Relaxed structures: CoFe

In CoFe, every Co atom was replaced by Ni or Pd. Each began in the structure of CoFe, and the atoms and the lattice relaxed within its symmetry.

CoFe (Pm-3m), spin-polarized, relaxed in optB86b-vdW (VASP):
{"group": "Pm-3m", "cell": {"a": 2.815}, "sites": [["Co", "1b", 0.5, 0.5, 0.5], ["Fe", "1a", 0, 0, 0]]}

NiFe (Pm-3m), spin-polarized, unstable to distortion according to a learned potential, relaxed in PBEsol (GPAW):
{"group": "Pm-3m", "cell": {"a": 2.813}, "sites": [["Fe", "1a", 0, 0, 0], ["Ni", "1b", 0.5, 0.5, 0.5]]}

NiFe (Pm-3m), spin-polarized, unstable to distortion according to a learned potential, relaxed in optB86b-vdW (VASP):
{"group": "Pm-3m", "cell": {"a": 2.824}, "sites": [["Fe", "1a", 0, 0, 0], ["Ni", "1b", 0.5, 0.5, 0.5]]}

PdFe (Pm-3m), spin-polarized, not the ground state, unstable to distortion according to a learned potential, relaxed in optB86b-vdW (VASP):
{"group": "Pm-3m", "cell": {"a": 3.02}, "sites": [["Fe", "1a", 0, 0, 0], ["Pd", "1b", 0.5, 0.5, 0.5]]}

PdFe (Pm-3m), held on the lattice of CoFe, spin-polarized, relaxed in PBEsol (GPAW):
{"group": "Pm-3m", "cell": {"a": 2.81}, "sites": [["Fe", "1a", 0, 0, 0], ["Pd", "1b", 0.5, 0.5, 0.5]]}

PdFe (Pm-3m), held on the lattice of CoFe, spin-polarized, relaxed in optB86b-vdW (VASP):
{"group": "Pm-3m", "cell": {"a": 2.815}, "sites": [["Fe", "1a", 0, 0, 0], ["Pd", "1b", 0.5, 0.5, 0.5]]}
